Relaxed structures: HfO2

The crystal structure of HfO2 was changed from Pa-3 to Imma, fluorite, rutile or Pbcn. The composition was held, and the atoms and the lattice relaxed within each structure's symmetry.

HfO2 (Pa-3), unstable to distortion according to a learned potential, relaxed in r2SCAN (VASP):
{"group": "Pa-3", "cell": {"a": 5.137}, "sites": [["Hf", "4a", 0, 0, 0], ["O", "8c", 0.1677, 0.6677, 0.8323]]}

HfO2 (Pa-3), unstable to distortion according to a learned potential, relaxed in PBEsol (VASP):
{"group": "Pa-3", "cell": {"a": 5.126}, "sites": [["Hf", "4a", 0, 0, 0], ["O", "8c", 0.1688, 0.6688, 0.8312]]}

HfO2 (Pa-3), unstable to distortion according to a learned potential, relaxed in PBE (SIESTA):
{"group": "Pa-3", "cell": {"a": 5.192}, "sites": [["Hf", "4a", 0, 0, 0], ["O", "8c", 0.1674, 0.6674, 0.8326]]}

HfO2 (Pbcn), relaxed in PBE (SIESTA):
{"group": "Pbcn", "cell": {"a": 4.936, "b": 5.776, "c": 5.249}, "sites": [["Hf", "4c", 0, 0.1795, 0.75], ["O", "8d", 0.2251, 0.1066, 0.4227]]}
